Monoclinic W2Ti2S5Te3 from first principles

W2Ti2S5Te3 was built from W2V2S5Te3 (Cm; itself made from WS2 by substitution) by replacing V by Ti.

How was it computed?
The geometry is from r2SCAN+D3(BJ) (our DFT code, 500 eV cutoff) under symmetry constraints. Single-point runs followed with LDA (VASP). Values from PBE+D3(BJ) (our DFT code) follow a separate relaxation.

Computing times, on virtual CPUs of a shared Intel Xeon (Granite Rapids) server
Method | k-points | One run
r2SCAN+D3(BJ) (our DFT code) | 10×6×10 | 2.3 min on 12 CPUs
r2SCAN+D3(BJ) (VASP) | 10×6×10 | not given
PBE+D3(BJ) (our DFT code) | 10×6×10 | 3.7 min on 4 CPUs
LDA (VASP) | 10×6×10 | not given
One run is the wall time to compute the 12-atom cell from scratch, at fixed geometry with those k-points, plus any analysis of its bands, orbitals and charges, which differs between methods.

The density of states is a broadened average over interpolated bands, and can be 20% or more from the value at the Fermi level itself. The formation energy's elemental references include the S8 molecule.

Where are the atoms?
The crystal is monoclinic (Cm). Its primitive cell in extended XYZ format, in Å:
12
Lattice="0 -3.3118 0 -5.9316 0 0.0249 1.7993 1.6559 -12.9523" pbc="T T T"
S -2.168 0 -11.385
S -1.956 -1.656 -1.638
S -2.15 0 -8.279
S -4.924 0 -4.475
S -4.971 0 -1.482
Ti -1.376 -1.656 -9.831
Ti -3.005 0 -2.97
Te -1.907 -1.656 -5.014
Te 0.781 -1.656 -11.63
Te 0.805 -1.656 -8.02
W -3.983 0 -9.82
W 0.06 -1.656 -3.021

What does the calculation predict?
Property | Method and value
Formation energy (eV/atom) | r2SCAN+D3(BJ) gives −0.846, PBE+D3(BJ) gives −0.786
Volume per atom (Å³) | r2SCAN+D3(BJ) gives 21.19, PBE+D3(BJ) gives 20.14
Density of states within 0.4 eV of E_F (states/eV per atom) | r2SCAN+D3(BJ) gives 0.49, PBE+D3(BJ) gives 0.55, LDA gives 0.57

It has no band gap in r2SCAN+D3(BJ), and the states at the Fermi level are mainly W d and Ti d.